Crystal record: La8Sn5Pb (I-4)

La8Sn5Pb was modelled from La4Pb3 (I-43d) by replacing 83.3% of the Pb by Sn in an ordered pattern.

Method
VASP relaxed the cell in PBEsol, with PBE PAW potentials (Sn_d, La, Pb_d), a 450 eV cutoff, Gaussian smearing of 0.1 eV. That geometry also served for SCAN (VASP). A copy was also relaxed with the machine-learned potential MACE-MPA-0.

Computing times, on virtual CPUs of a shared Intel Xeon server
Method | k-points | One run
PBEsol (VASP) | 5×5×5 | 3.3 min on 16 CPUs
SCAN (VASP) | 5×5×5 | 36 min on 8 CPUs
MACE-MPA-0 | n/a | under 1 s on 1 CPU
One run is the wall time to compute the 14-atom cell from scratch, at fixed geometry with those k-points, plus any analysis of its bands, orbitals and charges, which differs between methods.

The density of states is a broadened average over interpolated bands, and can be 20% or more from the value at the Fermi level itself.

Structure
The crystal is tetragonal (I-4). Its primitive cell in POSCAR format:
La8Sn5Pb
1.0
-4.8471 4.8389 4.8389
4.8471 -4.8389 4.8389
4.8471 4.8389 -4.8389
La Sn Pb
8 5 1
Direct
0.1448 0.5007 0.0021
0.6424 0.5009 0.0022
0.4985 0.9979 0.6426
0.3552 0.3574 0.3559
0.4988 0.9978 0.1403
0.0015 0.6441 0.4993
0.8576 0.8597 0.8585
0.0012 0.1415 0.4991
0.3748 0.6241 0.7495
0.8747 0.2505 0.1254
0.6253 0.7507 0.3759
0.1252 0.8746 0.2493
0.25 0.125 0.875
0.75 0.375 0.625

Properties
Method | Formation energy (eV/atom) | Volume per atom (Å³) | Bulk modulus (GPa) | Density of states within 0.4 eV of E_F (states/eV per atom)
PBEsol | −0.768 | 32.43 | n/a | 0.70
MACE-MPA-0 | −0.765 | 33.71 | 37 | n/a
SCAN | n/a | n/a | n/a | 0.55

It has no band gap in PBEsol, and the states at the Fermi level are mainly La d.

Stability
At 0 K, MACE-MPA-0 finds no imaginary vibration at the zone centre.